MgCdW2O6 (Pmn21)

MgCdW2O6 was modelled from MgCdSn2O6 (Pmn21; itself made from CdSnO3 by substitution) by replacing Sn by W.

The geometry is from PBEsol (VASP, 520 eV cutoff) under symmetry constraints. Values from the machine-learned potential PET-OMAD-S follow a separate relaxation.

Computing times, on virtual CPUs of a shared server
Method | k-points | One run
PBEsol (VASP) | 4×6×6 | 2.4 min on 8 CPUs
SCAN (VASP) | 4×6×6 | 7.5 min on 8 CPUs
PET-OMAD-S | n/a | under 1 s on 1 CPU
One run is the wall time to compute the 20-atom cell from scratch, at fixed geometry with those k-points, plus any analysis of its bands, orbitals and charges, which differs between methods.

The density of states is a broadened average over interpolated bands, and can be 20% or more from the value at the Fermi level itself.

Property | PBEsol | PET-OMAD-S
Formation energy (eV/atom) | −1.809 | n/a
Volume per atom (Å³) | 10.82 | 10.78
Bulk modulus (GPa) | n/a | 205
Density of states within 0.4 eV of E_F (states/eV per atom) | 0.36 | n/a

It has no band gap in PBEsol, and the states at the Fermi level are mainly W d.

At 0 K, PET-OMAD-S finds no imaginary vibration in a supercell of 80 atoms.

data_MgCdW2O6
_symmetry_space_group_name_H-M 'Pmn21'
_symmetry_Int_Tables_number 31
_cell_length_a 7.204
_cell_length_b 5.43
_cell_length_c 5.531
_cell_angle_alpha 90
_cell_angle_beta 90
_cell_angle_gamma 90
loop_
_atom_site_label
_atom_site_fract_x
_atom_site_fract_y
_atom_site_fract_z
O1 0 0.7191 0.6905
O2 0.2968 0.0554 0.6742
O3 0.1879 0.4667 0.2687
O4 0 0.262 0.898
Mg1 0 0.6844 0.0497
Cd1 0 0.2075 0.4918
W1 0.2285 0.7557 0.492